Relaxed structures: Hf5Al2C3

The amount of B in Hf5Al2C3 was varied, by putting it in place of one C atom (site 1 of 2) in cells of 30 and 20 atoms. In each cell the atoms and the lattice relaxed.

B substituting for C (site 1 of 2) in Hf5Al2C3 (R-3m), 11.1% B, relaxed in PBE (VASP):
30
Lattice="-4.9411 -2.8528 -0.0002 -4.941 2.8527 -0.0003 1.6462 -0.9504 -17.0819" pbc="T T T"
C -4.942 -0.951 -17.073
C -1.647 -0.951 -17.074
C -3.295 1.903 -17.073
Hf -4.941 -2.852 -15.825
Hf -6.589 -0.001 -15.825
Hf -3.296 0.001 -15.829
Al -3.293 -1.892 -13.488
Al -4.936 0.948 -13.488
Al -1.655 0.945 -13.488
Hf -6.588 0 -11.129
Hf -3.294 0 -11.113
Hf 0 0 -11.128
C -4.943 -0.952 -9.953
C -1.645 -0.952 -9.952
C -8.235 -0.948 -9.953
Hf -6.571 -1.892 -8.557
Hf -3.294 -1.921 -8.557
Hf -4.959 0.961 -8.557
C -6.589 0 -7.157
C -0.001 0 -7.157
B -3.295 0 -7.139
Hf -4.979 -0.972 -5.959
Hf -1.611 -0.972 -5.959
Hf -8.236 -0.908 -5.959
Al -6.586 -1.901 -3.58
Al -3.294 -1.904 -3.58
Al -4.943 0.952 -3.58
Hf -4.94 -0.951 -1.242
Hf -1.648 -0.951 -1.242
Hf -3.294 1.901 -1.242

B substituting for C (site 1 of 2) in Hf5Al2C3 (R-3m), 16.7% B, relaxed in PBE (VASP):
20
Lattice="-3.2955 0 0 1.6477 -2.854 0 0 1.9026 34.2578" pbc="T T T"
Hf 0 -1.903 1.201
Al -1.648 -0.951 3.536
Hf 0 -1.903 5.902
C 0 0 7.075
Hf -1.648 -0.951 8.474
B 0 -1.903 9.938
Hf 0 0 11.222
Al -1.648 -0.951 13.614
Hf 0 0 15.953
C -1.648 0.951 17.204
Hf -1.648 -0.951 18.447
Al 0 0 20.79
Hf -1.648 -0.951 23.152
C -1.648 0.951 24.323
Hf 0 0 25.709
C -1.648 -0.951 27.095
Hf -1.648 0.951 28.266
Al 0 0 30.627
Hf -1.648 0.951 32.966
C -1.648 -0.951 34.212
